Relaxed structures: Cd7SnS2Se6

One point defect at a time was put into Cd7SnS2Se6: Se-on-S antisite (next to 6 Cd); S vacancy (next to 4 Cd and 2 Sn); Cd vacancy (site 5 of 7). The perfect cell has 32 atoms. Its lattice was held, and the atoms relaxed.

Cd7SnS2Se6 (P1), relaxed in r2SCAN:
32
Lattice="-0.6102 4.0074 6.9162 0.6102 4.0074 -6.9162 -13.1321 -2.0037 -0.0011" pbc="T T T"
Cd 0.584 4.008 -6.9
Se -1.237 4.007 -4.801
Cd -9.395 2.004 -4.34
Se -4.574 2.005 -3.887
Cd 0.219 2.003 -3.475
Se -7.849 4.008 -3.092
Cd -3.11 4.008 -2.561
Se -11.39 2.003 -2.168
Cd -6.349 2.003 -1.648
Cd -6.349 6.011 -1.648
Se -1.596 2.004 -1.288
Se -1.596 6.011 -1.288
Sn -9.722 0 -0.84
Sn -9.722 4.007 -0.84
S -4.924 0 -0.427
S -4.924 4.007 -0.427
Cd -0.027 4.008 0.016
S -8.125 2.004 0.449
S -8.125 6.011 0.449
Cd -3.434 2.003 0.826
Cd -3.434 6.01 0.826
Se -11.587 0 1.38
Se -11.587 4.008 1.38
Cd -6.688 0 1.641
Cd -6.688 4.008 1.641
Se -1.847 4.007 2.115
Cd -10.005 2.004 2.576
Se -5.185 2.005 3.029
Cd -0.391 2.003 3.441
Se -8.459 4.008 3.824
Cd -3.72 4.008 4.355
Se -12 2.003 4.749

Cd7SnS2Se6 (P1), relaxed in PBEsol:
32
Lattice="-0.602 3.9678 6.8392 0.602 3.9678 -6.8392 -12.9809 -1.9839 -0.0034" pbc="T T T"
Cd 0.575 3.968 -6.822
Se -1.227 3.967 -4.739
Cd -9.285 1.984 -4.292
Se -4.54 1.985 -3.853
Cd 0.207 1.984 -3.437
Se -7.763 3.966 -3.044
Cd -3.074 3.968 -2.533
Se -11.238 1.983 -2.147
Cd -6.269 1.984 -1.628
Cd -6.269 5.952 -1.628
Se -1.566 1.983 -1.272
Se -1.566 5.951 -1.272
Sn -9.608 0 -0.834
Sn -9.608 3.968 -0.834
S -4.865 0.001 -0.427
S -4.865 3.968 -0.427
Cd -0.027 3.968 0.017
S -8.053 1.984 0.438
S -8.053 5.951 0.438
Cd -3.399 1.984 0.812
Cd -3.399 5.952 0.812
Se -11.45 0.002 1.359
Se -11.45 3.969 1.359
Cd -6.603 0 1.619
Cd -6.603 3.968 1.619
Se -1.829 3.967 2.1
Cd -9.887 1.984 2.547
Se -5.142 1.985 2.987
Cd -0.395 1.984 3.402
Se -8.365 3.966 3.795
Cd -3.676 3.968 4.306
Se -11.84 1.983 4.693

A neutral Se-on-S antisite (next to 6 Cd) in Cd7SnS2Se6 (P1), 32-atom cell, relaxed in r2SCAN:
32
Lattice="-0.6102 4.0074 6.9162 0.6102 4.0074 -6.9162 -13.1321 -2.0037 -0.0011" pbc="T T T"
Se -1.225 4.007 -4.791
Cd -9.417 2.018 -4.346
Se -4.579 2.003 -3.895
Se -7.867 4.003 -3.103
Cd -3.068 4.005 -2.61
Se -11.394 2.007 -2.173
Cd -6.379 1.96 -1.672
Se -1.582 1.99 -1.295
Se -1.578 6.024 -1.283
Sn -9.734 0.001 -0.819
Sn -9.71 4.006 -0.837
S -4.924 0.001 -0.423
Se -4.916 4.006 -0.436
Cd -0.041 4.012 0.01
S -8.143 1.995 0.469
S -8.151 6.019 0.454
Cd -3.403 1.967 0.849
Cd -3.407 6.048 0.851
Se -11.617 -0.004 1.359
Se -11.585 4.012 1.379
Cd -6.684 -0.001 1.646
Cd -6.722 4.008 1.681
Se -1.83 4.008 2.13
Cd -10.017 1.99 2.561
Se -5.181 2.006 3.032
Cd -0.38 2.017 3.457
Cd -0.368 5.998 3.452
Se -8.474 4.011 3.834
Cd -3.728 4.01 4.353
Se -11.962 1.999 4.739
Cd -6.99 2.047 5.245
Cd -0.624 4.002 6.912

A neutral Se-on-S antisite (next to 6 Cd) in Cd7SnS2Se6 (P1), 32-atom cell, relaxed in PBEsol:
32
Lattice="-0.602 3.9678 6.8392 0.602 3.9678 -6.8392 -12.9809 -1.9839 -0.0034" pbc="T T T"
Se -1.205 3.966 -4.73
Cd -9.308 2 -4.3
Se -4.543 1.985 -3.856
Se -7.781 3.963 -3.057
Cd -3.031 3.966 -2.581
Se -11.239 1.988 -2.147
Cd -6.299 1.939 -1.654
Se -1.552 1.971 -1.277
Se -1.551 5.964 -1.269
Sn -9.621 0.003 -0.813
Sn -9.595 3.965 -0.83
S -4.864 0.001 -0.423
Se -4.858 3.967 -0.437
Cd -0.043 3.973 0.012
S -8.074 5.959 0.445
S -8.068 1.976 0.452
Cd -3.366 1.945 0.837
Cd -3.371 5.99 0.839
Se -11.482 0 1.341
Se -11.446 3.972 1.357
Cd -6.597 0 1.624
Cd -6.638 3.969 1.662
Se -1.817 3.969 2.114
Cd -9.899 1.968 2.531
Se -5.14 1.986 2.988
Cd -0.384 1.999 3.418
Cd -0.372 5.937 3.414
Se -8.388 3.969 3.804
Cd -3.684 3.97 4.305
Se -11.806 1.979 4.685
Cd -6.903 2.029 5.187
Cd -0.615 3.962 6.834

A neutral S vacancy (next to 4 Cd and 2 Sn) in Cd7SnS2Se6 (P1), 32-atom cell, relaxed in r2SCAN:
31
Lattice="-0.6102 4.0074 6.9162 0.6102 4.0074 -6.9162 -13.1321 -2.0037 -0.0011" pbc="T T T"
Se -1.201 3.994 -4.741
Cd -9.552 2.007 -4.209
Se -4.645 2.011 -3.959
Se -7.862 3.992 -3.198
Cd -3.074 3.979 -2.574
Se -11.17 1.996 -1.942
Cd -6.383 2.01 -1.699
Se -1.589 2.009 -1.284
Se -1.581 6 -1.269
Sn -9.655 4.08 -0.763
Sn -9.663 -0.092 -0.75
S -5.025 4.042 -0.45
S -4.989 -0.014 -0.437
Cd -0.038 8.001 0.01
Cd -0.07 4.022 0.063
S -8.139 2.001 0.406
Cd -3.422 2 0.784
Cd -3.469 6.013 0.801
Se -11.608 -0.015 1.354
Se -11.575 4.023 1.356
Cd -6.607 0.113 1.682
Cd -6.608 3.901 1.684
Se -1.917 4.018 2.124
Cd -10.047 2 2.583
Se -5.094 2.005 3.014
Cd -0.437 2.03 3.439
Cd -0.406 5.982 3.428
Se -8.464 4.019 3.742
Cd -3.69 4.038 4.351
Se -12.012 2.004 4.707
Cd -6.917 2.006 5.117

A neutral S vacancy (next to 4 Cd and 2 Sn) in Cd7SnS2Se6 (P1), 32-atom cell, relaxed in PBEsol:
31
Lattice="-0.602 3.9678 6.8392 0.602 3.9678 -6.8392 -12.9809 -1.9839 -0.0034" pbc="T T T"
Se -1.203 3.954 -4.705
Cd -9.437 1.988 -4.169
Se -4.606 1.989 -3.917
Se -7.769 3.952 -3.149
Cd -3.045 3.94 -2.545
Se -11.067 1.975 -1.935
Cd -6.306 1.988 -1.672
Se -1.568 1.99 -1.273
Se -1.558 5.941 -1.257
Sn -9.543 -0.105 -0.756
Sn -9.535 4.056 -0.771
S -4.928 -0.014 -0.438
S -4.96 4.002 -0.446
Cd -0.031 7.922 0.005
Cd -0.07 3.982 0.063
S -8.044 1.981 0.415
Cd -3.386 1.985 0.777
Cd -3.427 5.951 0.794
Se -11.478 -0.017 1.345
Se -11.443 3.986 1.345
Cd -6.536 0.103 1.651
Cd -6.539 3.868 1.656
Se -1.889 3.979 2.109
Cd -9.921 1.98 2.535
Se -5.041 1.984 2.984
Cd -0.427 1.992 3.404
Cd -0.394 5.943 3.393
Se -8.366 3.979 3.714
Cd -3.652 3.996 4.306
Se -11.863 1.984 4.649
Cd -6.841 1.988 5.079

A neutral Cd vacancy (site 5 of 7) in Cd7SnS2Se6 (P1), 32-atom cell, relaxed in r2SCAN:
31
Lattice="-0.6102 4.0074 6.9162 0.6102 4.0074 -6.9162 -13.1321 -2.0037 -0.0011" pbc="T T T"
Cd -12.506 2.007 -6.847
Cd -6.099 3.968 -5.242
Se -1.226 4.003 -4.789
Se -4.591 2.006 -3.898
Cd 0.229 2.031 -3.495
Se -7.882 4.026 -2.973
Cd -3.115 4.022 -2.525
Se -11.286 2.003 -2.153
Cd -6.379 1.997 -1.685
Cd -6.475 6.023 -1.687
Se -1.585 1.992 -1.296
Se -1.582 6.015 -1.294
Sn -9.724 -0.005 -0.84
Sn -9.723 4.013 -0.838
S -4.956 0.016 -0.398
S -4.942 3.996 -0.39
Cd -12.999 1.999 0.042
S -8.263 2.003 0.41
S -8.228 6.011 0.355
Cd -3.468 2.013 0.806
Cd -3.444 5.998 0.796
Se -11.528 0.01 1.278
Se -11.535 3.995 1.274
Cd -6.721 4.05 1.68
Se -1.798 4.007 2.137
Cd -10.006 2.003 2.585
Se -5.211 2.007 3.002
Cd -0.374 1.973 3.414
Se -8.511 3.996 3.935
Cd -3.682 3.994 4.355
Se -11.89 2.004 4.768

A neutral Cd vacancy (site 5 of 7) in Cd7SnS2Se6 (P1), 32-atom cell, relaxed in PBEsol:
31
Lattice="-0.602 3.9678 6.8392 0.602 3.9678 -6.8392 -12.9809 -1.9839 -0.0034" pbc="T T T"
Cd -12.361 1.987 -6.781
Cd -6.025 3.93 -5.19
Se -1.221 3.965 -4.74
Se -4.54 1.982 -3.847
Cd 0.213 2.009 -3.455
Se -7.781 3.982 -2.947
Cd -3.077 3.982 -2.501
Se -11.161 1.983 -2.149
Cd -6.303 1.977 -1.652
Cd -6.404 5.966 -1.662
Se -1.565 1.976 -1.276
Se -1.56 5.957 -1.28
Sn -9.612 -0.005 -0.833
Sn -9.611 3.974 -0.832
S -4.901 0.005 -0.391
S -4.887 3.958 -0.388
Cd -12.834 1.976 0.04
S -8.161 1.983 0.407
S -8.131 5.951 0.363
Cd -3.435 1.993 0.795
Cd -3.414 5.939 0.786
Se -11.392 -0.002 1.278
Se -11.4 3.963 1.27
Cd -6.637 4.008 1.652
Se -1.773 3.97 2.098
Cd -9.885 1.983 2.556
Se -5.159 1.99 2.967
Cd -0.385 1.958 3.378
Se -8.405 3.963 3.884
Cd -3.637 3.955 4.307
Se -11.762 1.985 4.7
